Relaxed structures: In6As5Sb

Shear strain was applied to In6As5Sb between [010] and [100]. The strain is the decrease of the right angle between them, in hundredths of a radian. Indices refer to the conventional cell of the ordered crystal (Pm). On the cubic axes of the simpler crystal in which As and Sb aren't told apart, [010] is of the type <110> and [100] is of the type <211>. Only the atoms relaxed in the strained cells.

In6As5Sb (Pm), +1.5% shear strain between [010] and [100], relaxed in r2SCAN (doubtful: the k-mesh, or the interpolation on it, may be too coarse):
12
Lattice="0.0568 7.5767 -0.0009 -4.3732 -0.0328 0 0.0001 0.0089 10.7151" pbc="T T T"
As -4.37 -0.028 0
Sb -2.145 3.77 0.017
In 0.051 7.577 2.67
In -2.167 3.772 2.823
As -4.35 2.468 3.64
As -2.134 6.323 3.564
In -2.144 6.319 6.209
In 0.014 2.515 6.294
As -2.17 1.23 7.142
As -4.328 5.042 7.07
In 0.036 5.162 9.715
In -2.189 1.163 9.783

In6As5Sb (Pm), +1.5% shear strain between [010] and [100], relaxed in PBE (doubtful: the k-mesh, or the interpolation on it, may be too coarse):
12
Lattice="0.0575 7.6702 0 -4.4291 -0.0332 0 0.0001 0.0103 10.8463" pbc="T T T"
As -4.427 -0.028 -0.001
Sb -2.174 3.817 0.016
In 0.052 7.67 2.705
In -2.194 3.819 2.855
As -2.161 6.4 3.611
As -4.406 2.5 3.682
In -2.172 6.397 6.289
In 0.015 2.547 6.369
As -2.198 1.247 7.228
As -4.384 5.105 7.161
In 0.036 5.225 9.838
In -2.217 1.18 9.902

In6As5Sb (Pm), +3% shear strain between [010] and [100], relaxed in r2SCAN (doubtful: the k-mesh, or the interpolation on it, may be too coarse):
12
Lattice="0.1136 7.5767 -0.0009 -4.3732 -0.0656 0 0.0002 0.0089 10.7151" pbc="T T T"
As -4.368 -0.061 0
Sb -2.105 3.753 0.017
In 0.102 7.578 2.67
In -2.147 3.756 2.823
As -4.328 2.435 3.64
As -2.081 6.307 3.564
In -2.102 6.303 6.209
In 0.028 2.515 6.294
As -2.154 1.214 7.142
As -4.283 5.01 7.07
In 0.072 5.161 9.714
In -2.191 1.146 9.783

In6As5Sb (Pm), +3% shear strain between [010] and [100], relaxed in PBE (doubtful: the k-mesh, or the interpolation on it, may be too coarse):
12
Lattice="0.1151 7.6702 0 -4.4291 -0.0664 0 0.0002 0.0103 10.8463" pbc="T T T"
As -4.425 -0.061 -0.001
Sb -2.133 3.8 0.016
In 0.104 7.67 2.705
In -2.173 3.803 2.854
As -2.108 6.383 3.611
As -4.383 2.467 3.682
In -2.129 6.38 6.289
In 0.03 2.547 6.369
As -2.182 1.231 7.229
As -4.339 5.072 7.161
In 0.073 5.224 9.838
In -2.219 1.163 9.902

In6As5Sb (Pm), +4.5% shear strain between [010] and [100], relaxed in r2SCAN (doubtful: the k-mesh, or the interpolation on it, may be too coarse):
12
Lattice="0.1704 7.5767 -0.0009 -4.3732 -0.0984 0 0.0002 0.0089 10.7151" pbc="T T T"
As -4.366 -0.094 0
Sb -2.064 3.736 0.017
In -0.018 0.002 2.671
In -2.127 3.74 2.823
As -4.305 2.402 3.64
As -2.028 6.29 3.564
In -2.059 6.287 6.209
In 0.042 2.515 6.294
As -2.139 1.197 7.142
As -4.238 4.977 7.07
In 0.109 5.16 9.714
In -2.193 1.13 9.783

In6As5Sb (Pm), +4.5% shear strain between [010] and [100], relaxed in PBE (doubtful: the k-mesh, or the interpolation on it, may be too coarse):
12
Lattice="0.1726 7.6702 0 -4.4291 -0.0997 0 0.0002 0.0103 10.8463" pbc="T T T"
As -4.423 -0.095 -0.001
Sb -2.091 3.782 0.016
In 0.156 7.671 2.704
In -2.152 3.787 2.854
As -2.055 6.367 3.611
As -4.36 2.434 3.682
In -2.086 6.364 6.288
In 0.044 2.548 6.369
As -2.166 1.214 7.229
As -4.294 5.039 7.161
In 0.111 5.224 9.838
In -2.221 1.146 9.902
